NbCr2Mo3N6 (P3m1)

This crystal was modelled from NbW2Mo3N6 (P3m1; itself made from MoN by substitution) by replacing W by Cr.

Method
The geometry is from PBEsol (Quantum ESPRESSO, 50 Ry cutoff) under symmetry constraints. Values from the machine-learned potential MACE-MPA-0 follow a separate relaxation.

Computing times, on virtual CPUs of a shared server
Method | k-points | One run
PBEsol (Quantum ESPRESSO) | 14×14×2 | 5.4 min on 8 CPUs
r2SCAN (VASP) | 14×14×2 | not given
MACE-MPA-0 | n/a | under 1 s on 1 CPU
One run is the wall time to compute the 12-atom cell from scratch, at fixed geometry with those k-points, plus any analysis of its bands, orbitals and charges, which differs between methods.

A machine-learned potential finds that this structure, once disturbed, distorts and gains at least 8 meV per atom. The density of states is a broadened average over interpolated bands, and can be 20% or more from the value at the Fermi level itself. The properties listed below are for a state with no moment on Cr.

Structure
data_NbCr2Mo3N6
_symmetry_space_group_name_H-M 'P3m1'
_symmetry_Int_Tables_number 156
_cell_length_a 2.801
_cell_length_b 2.801
_cell_length_c 16.409
_cell_angle_alpha 90
_cell_angle_beta 90
_cell_angle_gamma 120
loop_
_atom_site_label
_atom_site_fract_x
_atom_site_fract_y
_atom_site_fract_z
N1 0.6667 0.3333 0.0977
N2 0.3333 0.6667 0.2477
N3 0.6667 0.3333 0.4214
N4 0.3333 0.6667 0.5711
N5 0.6667 0.3333 0.7443
N6 0.3333 0.6667 0.9171
Nb1 0 0 0.0075
Mo1 0 0 0.3347
Mo2 0 0 0.658
Mo3 0 0 0.8311
Cr1 0 0 0.1727
Cr2 0 0 0.4967

Stability
At 0 K, MACE-MPA-0 finds no imaginary vibration in a supercell of 48 atoms.

Properties
Method | Formation energy (eV/atom) | Volume per atom (Å³) | Bulk modulus (GPa) | Density of states within 0.4 eV of E_F (states/eV per atom)
PBEsol | −0.732 | 9.29 | n/a | 0.57
MACE-MPA-0 | −0.491 | 9.68 | 382 | n/a

It has no band gap in PBEsol, and the states at the Fermi level are mainly Cr d and Mo d.